Relaxed structures: BaSr2Mg

In BaSr2Mg, one Mg atom in 8 was replaced by Mn, Ag or Cd. All runs used one cell of 32 atoms, in which the atoms and the lattice relaxed.

BaSr2Mg (C2/m), relaxed in PBEsol:
{"group": "C2/m", "cell": {"a": 8.377, "b": 8.386, "c": 11.211, "beta": 111.89}, "sites": [["Ba", "4i", 0.1485, 0, 0.2968], ["Mg", "4h", 0, 0.2496, 0.5], ["Sr", "4e", 0.25, 0.25, 0], ["Sr", "4i", 0.1511, 0.5, 0.3021]]}

Mn substituting for Mg in BaSr2Mg (C2/m), 1 in 8, spin-polarized, relaxed in PBEsol:
32
Lattice="2.9568 2.9568 -10.3249 0.0031 -11.8208 0.0027 -11.8208 0.0031 0.0027" pbc="T T T"
Sr 0.011 -8.854 -10.313
Sr -2.96 -5.901 -10.311
Sr -5.914 -2.959 -10.303
Sr -8.855 -0.002 -10.306
Ba -2.956 -8.853 -7.271
Ba -2.952 -2.965 -7.266
Ba -8.861 -8.787 -7.209
Sr 0.087 -5.906 -7.155
Ba -8.863 -3.026 -7.205
Sr -5.915 0.005 -7.211
Sr 0.008 -0.003 -7.221
Sr -5.992 -5.908 -7.145
Mg -5.897 -8.873 -5.158
Mg -0.011 -8.877 -5.166
Mn -8.863 -5.907 -5.158
Mg -2.951 -5.909 -5.158
Mg -5.895 -2.938 -5.153
Mg -0.01 -2.942 -5.161
Mg -8.864 0.002 -5.161
Mg -2.952 0 -5.161
Sr -8.862 -8.778 -3.172
Sr -8.867 -3.036 -3.165
Sr -2.954 -8.858 -3.108
Ba -5.983 -5.909 -3.108
Ba 0.077 -5.91 -3.114
Sr -2.949 -2.96 -3.101
Ba 0.013 0 -3.056
Ba -5.92 0.007 -3.049
Sr -8.869 -11.81 -0.006
Sr -11.81 -8.856 -0.014
Sr -2.947 -5.918 -0.013
Sr -5.919 -2.96 -0.006

Ag substituting for Mg in BaSr2Mg (C2/m), 1 in 8, relaxed in PBEsol:
32
Lattice="2.9506 2.9506 -10.3616 0.005 -11.7992 0.0024 -11.7992 0.005 0.0024" pbc="T T T"
Sr -8.827 -0.008 -10.354
Sr 0.02 -8.826 -10.341
Sr -2.966 -5.882 -10.342
Sr -5.911 -2.966 -10.305
Ba -2.952 -8.83 -7.315
Ba -2.945 -2.965 -7.298
Sr 0.015 -0.005 -7.263
Ba -8.841 -8.771 -7.233
Ba -8.847 -3.02 -7.215
Sr -5.912 0.007 -7.245
Sr -6.011 -5.897 -7.126
Sr 0.118 -5.895 -7.146
Mg -5.833 -8.908 -5.177
Mg -0.063 -8.913 -5.189
Ag -8.846 -5.894 -5.177
Mg -2.945 -5.898 -5.179
Mg -5.832 -2.879 -5.168
Mg -0.059 -2.888 -5.18
Mg -8.847 0.003 -5.178
Mg -2.948 0.002 -5.18
Sr -8.844 -8.729 -3.229
Sr -8.851 -3.06 -3.211
Sr -2.948 -8.834 -3.112
Ba -5.97 -5.899 -3.122
Ba 0.079 -5.898 -3.142
Sr -2.941 -2.961 -3.096
Ba 0.018 -0.001 -3.061
Ba -5.915 0.01 -3.042
Sr -8.858 -11.774 -0.013
Sr -11.775 -8.83 -0.049
Sr -2.933 -5.919 -0.003
Sr -5.92 -2.961 -0.015

Cd substituting for Mg in BaSr2Mg (C2/m), 1 in 8, relaxed in PBEsol:
32
Lattice="2.9577 2.9577 -10.3814 0.0052 -11.8272 0.0025 -11.8272 0.0052 0.0025" pbc="T T T"
Sr 0.014 -8.857 -10.368
Sr -2.963 -5.902 -10.369
Sr -8.857 -0.002 -10.376
Sr -5.919 -2.963 -10.35
Ba -2.955 -8.861 -7.316
Ba -8.864 -8.819 -7.26
Ba -8.867 -2.999 -7.251
Ba -2.955 -2.962 -7.306
Sr -5.921 0.005 -7.253
Sr 0.01 -0.003 -7.263
Sr -5.971 -5.91 -7.189
Sr 0.065 -5.909 -7.2
Mg -5.874 -8.901 -5.187
Mg -0.036 -8.906 -5.196
Cd -8.864 -5.911 -5.187
Mg -2.951 -5.914 -5.194
Mg -5.875 -2.912 -5.181
Mg -0.036 -2.917 -5.189
Mg -8.867 0.002 -5.182
Mg -2.953 0 -5.189
Sr -8.865 -8.805 -3.185
Sr -8.871 -3.013 -3.177
Sr -2.953 -8.86 -3.124
Ba -5.957 -5.912 -3.114
Ba 0.051 -5.913 -3.125
Sr -2.951 -2.963 -3.116
Ba -5.919 0.007 -3.061
Ba 0.008 0.001 -3.072
Sr -8.873 -11.812 -0.005
Sr -11.812 -8.857 -0.024
Sr -2.946 -5.923 0
Sr -5.924 -2.962 -0.009
